Relaxed structures: VCoGa2

In VCoGa2, every V atom was replaced by Ni or Nb. Each began in the structure of VCoGa2, and the atoms and the lattice relaxed within its symmetry.

VCoGa2 (P4/mmm), relaxed in PBEsol:
{"group": "P4/mmm", "cell": {"a": 2.747, "c": 6.638}, "sites": [["Co", "1b", 0, 0, 0.5], ["Ga", "2h", 0.5, 0.5, 0.2751], ["V", "1a", 0, 0, 0]]}

VCoGa2 (P4/mmm), relaxed in r2SCAN+rVV10:
{"group": "P4/mmm", "cell": {"a": 2.746, "c": 6.652}, "sites": [["Co", "1b", 0, 0, 0.5], ["Ga", "2h", 0.5, 0.5, 0.276], ["V", "1a", 0, 0, 0]]}

VCoGa2 (P4/mmm), relaxed in HSE06:
{"group": "P4/mmm", "cell": {"a": 2.747, "c": 6.68}, "sites": [["Co", "1b", 0, 0, 0.5], ["Ga", "2h", 0.5, 0.5, 0.2765], ["V", "1a", 0, 0, 0]]}

VCoGa2 (P4/mmm), relaxed in HISS:
{"group": "P4/mmm", "cell": {"a": 2.726, "c": 6.674}, "sites": [["Co", "1b", 0, 0, 0.5], ["Ga", "2h", 0.5, 0.5, 0.278], ["V", "1a", 0, 0, 0]]}

NiCoGa2 (P4/mmm), relaxed in r2SCAN:
{"group": "P4/mmm", "cell": {"a": 2.74, "c": 6.257}, "sites": [["Co", "1b", 0, 0, 0.5], ["Ga", "2h", 0.5, 0.5, 0.2547], ["Ni", "1a", 0, 0, 0]]}

NiCoGa2 (P4/mmm), relaxed in PBEsol:
{"group": "P4/mmm", "cell": {"a": 2.753, "c": 6.162}, "sites": [["Co", "1b", 0, 0, 0.5], ["Ga", "2h", 0.5, 0.5, 0.2545], ["Ni", "1a", 0, 0, 0]]}

NiCoGa2 (P4/mmm), relaxed in r2SCAN+rVV10:
{"group": "P4/mmm", "cell": {"a": 2.733, "c": 6.23}, "sites": [["Co", "1b", 0, 0, 0.5], ["Ga", "2h", 0.5, 0.5, 0.2545], ["Ni", "1a", 0, 0, 0]]}

NiCoGa2 (P4/mmm), relaxed in HSE06:
{"group": "P4/mmm", "cell": {"a": 2.747, "c": 6.229}, "sites": [["Co", "1b", 0, 0, 0.5], ["Ga", "2h", 0.5, 0.5, 0.2563], ["Ni", "1a", 0, 0, 0]]}

NiCoGa2 (P4/mmm), relaxed in HISS:
{"group": "P4/mmm", "cell": {"a": 2.743, "c": 6.131}, "sites": [["Co", "1b", 0, 0, 0.5], ["Ga", "2h", 0.5, 0.5, 0.2567], ["Ni", "1a", 0, 0, 0]]}

NbCoGa2 (P4/mmm), spin-polarized, relaxed in PBEsol:
{"group": "P4/mmm", "cell": {"a": 2.869, "c": 6.654}, "sites": [["Co", "1b", 0, 0, 0.5], ["Ga", "2h", 0.5, 0.5, 0.291], ["Nb", "1a", 0, 0, 0]]}

NbCoGa2 (P4/mmm), spin-polarized, relaxed in r2SCAN+rVV10:
{"group": "P4/mmm", "cell": {"a": 2.883, "c": 6.653}, "sites": [["Co", "1b", 0, 0, 0.5], ["Ga", "2h", 0.5, 0.5, 0.2931], ["Nb", "1a", 0, 0, 0]]}

NbCoGa2 (P4/mmm), spin-polarized, relaxed in HSE06:
{"group": "P4/mmm", "cell": {"a": 2.883, "c": 6.833}, "sites": [["Co", "1b", 0, 0, 0.5], ["Ga", "2h", 0.5, 0.5, 0.2911], ["Nb", "1a", 0, 0, 0]]}

NbCoGa2 (P4/mmm), spin-polarized, relaxed in HISS:
{"group": "P4/mmm", "cell": {"a": 2.889, "c": 6.793}, "sites": [["Co", "1b", 0, 0, 0.5], ["Ga", "2h", 0.5, 0.5, 0.29], ["Nb", "1a", 0, 0, 0]]}

NbCoGa2 (P4/mmm), held on the lattice of VCoGa2, spin-polarized, relaxed in r2SCAN:
{"group": "P4/mmm", "cell": {"a": 2.754, "c": 6.674}, "sites": [["Co", "1b", 0, 0, 0.5], ["Ga", "2h", 0.5, 0.5, 0.2913], ["Nb", "1a", 0, 0, 0]]}

NbCoGa2 (P4/mmm), held on the lattice of VCoGa2, spin-polarized, relaxed in PBEsol:
{"group": "P4/mmm", "cell": {"a": 2.747, "c": 6.638}, "sites": [["Co", "1b", 0, 0, 0.5], ["Ga", "2h", 0.5, 0.5, 0.2893], ["Nb", "1a", 0, 0, 0]]}

NbCoGa2 (P4/mmm), held on the lattice of VCoGa2, spin-polarized, relaxed in r2SCAN+rVV10:
{"group": "P4/mmm", "cell": {"a": 2.746, "c": 6.651}, "sites": [["Co", "1b", 0, 0, 0.5], ["Ga", "2h", 0.5, 0.5, 0.2912], ["Nb", "1a", 0, 0, 0]]}

NbCoGa2 (P4/mmm), held on the lattice of VCoGa2, spin-polarized, relaxed in HSE06:
{"group": "P4/mmm", "cell": {"a": 2.748, "c": 6.677}, "sites": [["Co", "1b", 0, 0, 0.5], ["Ga", "2h", 0.5, 0.5, 0.2904], ["Nb", "1a", 0, 0, 0]]}

NbCoGa2 (P4/mmm), held on the lattice of VCoGa2, spin-polarized, relaxed in HISS:
{"group": "P4/mmm", "cell": {"a": 2.726, "c": 6.676}, "sites": [["Co", "1b", 0, 0, 0.5], ["Ga", "2h", 0.5, 0.5, 0.29], ["Nb", "1a", 0, 0, 0]]}
